Relaxed structures: CoAg2Al2

Films of CoAg2Al2 with (11-20) faces were cut to different thicknesses. Each has the bulk's composition, and bare surfaces. The in-plane lattice was held at the bulk's, and all atoms relaxed.

CoAg2Al2 (R3m), spin-polarized, relaxed in r2SCAN:
{"group": "R3m", "cell": {"a": 2.827, "c": 32.866}, "sites": [["Ag", "3a", 0, 0, 0.0032], ["Ag", "3a", 0, 0, 0.1977], ["Al", "3a", 0, 0, 0.6011], ["Al", "3a", 0, 0, 0.7939], ["Co", "3a", 0, 0, 0.4041]]}

CoAg2Al2 (R3m), spin-polarized, relaxed in PBEsol:
{"group": "R3m", "cell": {"a": 2.814, "c": 32.271}, "sites": [["Ag", "3a", 0, 0, 0.004], ["Ag", "3a", 0, 0, 0.1974], ["Al", "3a", 0, 0, 0.6015], ["Al", "3a", 0, 0, 0.7926], ["Co", "3a", 0, 0, 0.4045]]}

The (11-20) surface of CoAg2Al2 (R3m), 4.2 Å film, spin-polarized, relaxed in r2SCAN:
15
Lattice="11.0765 0.0232 0 -0.7316 4.8414 0 0 0 15.8151" pbc="T T F"
Ag 6.085 3.413 6.417
Al 8.772 0.415 6.461
Al 4.066 1.587 6.472
Ag -0.245 2.208 6.485
Co 1.657 4.602 6.807
Ag 6.429 0.999 7.908
Co 2.063 2.033 7.908
Al 8.421 2.818 7.908
Al 3.796 3.944 7.908
Ag 10.304 4.651 7.908
Co 1.657 4.602 9.008
Al 4.066 1.587 9.343
Ag -0.245 2.208 9.331
Al 8.772 0.415 9.354
Ag 6.085 3.413 9.398

The (11-20) surface of CoAg2Al2 (R3m), 4.2 Å film, spin-polarized, relaxed in PBEsol:
15
Lattice="10.8791 0.0008 0 -0.7284 4.8197 0 0 0 15.8151" pbc="T T F"
Al 8.615 0.455 6.433
Ag 6.002 3.35 6.439
Al 3.928 1.477 6.519
Ag -0.242 2.366 6.495
Co 1.618 4.428 6.84
Ag 6.314 0.95 7.908
Co 2.039 2.001 7.908
Al 8.303 2.841 7.908
Al 3.724 3.832 7.908
Ag 10.106 4.788 7.908
Co 1.618 4.428 8.975
Al 3.928 1.477 9.297
Ag -0.242 2.366 9.32
Al 8.615 0.455 9.382
Ag 6.002 3.35 9.376

The (11-20) surface of CoAg2Al2 (R3m), 5.6 Å film, spin-polarized, relaxed in r2SCAN:
20
Lattice="11.0765 0.0232 0 -0.7316 4.8414 0 0 0 17.2226" pbc="T T F"
Ag -0.129 2.105 6.531
Ag 6.05 3.435 6.464
Al 8.825 0.377 6.647
Al 4.046 1.652 6.572
Co 1.596 4.823 6.904
Al 8.426 2.778 7.614
Ag 6.429 1.009 7.789
Al 3.717 3.987 7.792
Ag 10.33 4.533 7.87
Co 2.069 2.044 8.036
Co 1.703 4.464 9.187
Al 4.083 1.567 9.431
Ag 10.696 2.113 9.353
Ag 6.063 3.43 9.434
Al 8.791 0.358 9.609
Co 1.962 2.402 10.319
Al 8.459 2.798 10.576
Al 3.68 4.073 10.651
Ag -0.494 4.526 10.692
Ag 6.416 1.014 10.759

The (11-20) surface of CoAg2Al2 (R3m), 5.6 Å film, spin-polarized, relaxed in PBEsol:
20
Lattice="10.8791 0.0008 0 -0.7284 4.8197 0 0 0 17.2226" pbc="T T F"
Al 3.951 1.468 6.52
Ag -0.163 2.339 6.548
Ag 5.922 3.398 6.459
Al 8.651 0.475 6.577
Co 1.619 4.568 7.006
Al 8.263 2.865 7.656
Ag 6.316 0.995 7.795
Al 3.673 3.794 7.84
Ag 10.121 4.728 7.869
Co 2.036 1.883 7.961
Co 1.671 4.293 9.261
Al 4.037 1.384 9.383
Ag 10.485 2.318 9.353
Ag 5.952 3.404 9.427
Al 8.627 0.455 9.567
Co 1.983 2.158 10.217
Al 8.287 2.885 10.645
Al 3.587 3.878 10.702
Ag -0.527 4.749 10.674
Ag 6.286 0.988 10.764

The (11-20) surface of CoAg2Al2 (R3m), 7.0 Å film, spin-polarized, relaxed in r2SCAN:
25
Lattice="11.0765 0.0232 0 -0.7316 4.8414 0 0 0 18.6302" pbc="T T F"
Ag 6.081 3.405 6.351
Al 8.807 0.51 6.471
Al 4.017 1.471 6.5
Ag -0.259 2.401 6.475
Co 1.7 4.492 7.061
Ag 6.44 0.997 7.757
Al 8.415 2.926 7.78
Al 3.849 3.824 7.841
Ag -0.728 4.822 7.836
Co 2.012 2.048 7.949
Al 8.767 0.498 9.315
Al 3.97 1.346 9.315
Ag 10.713 2.421 9.315
Ag 6.105 3.4 9.315
Co 1.743 4.157 9.315
Co 2.012 2.048 10.682
Al 3.849 3.824 10.79
Ag -0.728 4.822 10.794
Ag 6.44 0.997 10.873
Al 8.415 2.926 10.851
Co 1.7 4.492 11.569
Al 4.017 1.471 12.13
Al 8.807 0.51 12.159
Ag -0.259 2.401 12.155
Ag 6.081 3.405 12.279

The (11-20) surface of CoAg2Al2 (R3m), 7.0 Å film, spin-polarized, relaxed in PBEsol:
25
Lattice="10.8791 0.0008 0 -0.7284 4.8197 0 0 0 18.6302" pbc="T T F"
Al 8.647 0.503 6.417
Ag 5.957 3.373 6.378
Al 3.848 1.397 6.523
Ag -0.196 2.39 6.509
Co 1.615 4.363 7.084
Ag 6.308 0.977 7.739
Al 8.289 2.905 7.723
Ag 10.856 0.014 7.86
Al 3.734 3.765 7.867
Co 2.024 1.971 8.037
Al 8.596 0.53 9.315
Al 4.028 1.378 9.315
Ag -0.324 2.442 9.315
Ag 6.028 3.392 9.315
Co 1.683 4.379 9.315
Co 2.024 1.971 10.594
Ag 10.856 0.014 10.77
Al 3.734 3.765 10.763
Ag 6.308 0.977 10.891
Al 8.289 2.905 10.908
Co 1.615 4.363 11.546
Al 3.848 1.397 12.107
Ag -0.196 2.39 12.121
Al 8.647 0.503 12.213
Ag 5.957 3.373 12.252

The (11-20) surface of CoAg2Al2 (R3m), 8.4 Å film, spin-polarized, relaxed in r2SCAN:
30
Lattice="11.0765 0.0232 0 -0.7316 4.8414 0 0 0 20.0377" pbc="T T F"
Ag 6.1 3.378 6.324
Al 8.816 0.496 6.406
Al 4.041 1.492 6.489
Ag -0.183 2.447 6.493
Co 1.68 4.619 7.253
Ag 6.456 0.961 7.699
Al 8.416 2.909 7.746
Ag 11.022 0.036 7.823
Al 3.854 3.817 7.824
Co 2.07 2.109 8.049
Al 8.742 0.486 9.306
Al 4.062 1.278 9.269
Ag 10.694 2.446 9.302
Ag 6.074 3.357 9.298
Co 1.644 4.246 9.555
Co 2.01 1.825 10.482
Ag 11.06 0.025 10.735
Ag 6.44 0.936 10.74
Al 8.376 2.907 10.731
Al 3.696 3.698 10.768
Co 1.704 4.53 11.989
Al 4.22 1.396 12.214
Ag 10.656 2.457 12.215
Al 8.782 0.489 12.291
Ag 6.091 3.381 12.339
Co 2.046 2.198 12.785
Ag 0.183 0.026 13.545
Al 3.675 3.913 13.549
Al 8.45 2.917 13.632
Ag 6.466 0.958 13.714

The (11-20) surface of CoAg2Al2 (R3m), 8.4 Å film, spin-polarized, relaxed in PBEsol:
30
Lattice="10.8791 0.0008 0 -0.7284 4.8197 0 0 0 20.0377" pbc="T T F"
Al 8.644 0.508 6.349
Ag 5.977 3.359 6.364
Al 3.846 1.364 6.547
Ag -0.163 2.458 6.521
Co 1.625 4.439 7.3
Ag 6.31 0.958 7.706
Al 8.289 2.899 7.696
Ag 10.813 0.058 7.835
Al 3.752 3.723 7.858
Co 2.033 1.98 8.069
Al 8.607 0.523 9.294
Al 4.019 1.29 9.308
Ag -0.338 2.479 9.312
Ag 5.993 3.372 9.295
Co 1.649 4.333 9.535
Co 2.013 1.924 10.502
Ag 0.026 0.07 10.725
Ag 6.357 0.962 10.743
Al 8.243 2.933 10.744
Al 3.655 3.7 10.73
Co 1.669 4.39 11.968
Al 4.116 1.313 12.18
Ag 10.449 2.468 12.203
Al 8.653 0.489 12.342
Ag 5.946 3.367 12.332
Co 1.989 2.029 12.738
Ag 0.202 0.048 13.517
Al 3.482 3.774 13.491
Ag 6.341 0.949 13.673
Al 8.279 2.917 13.688
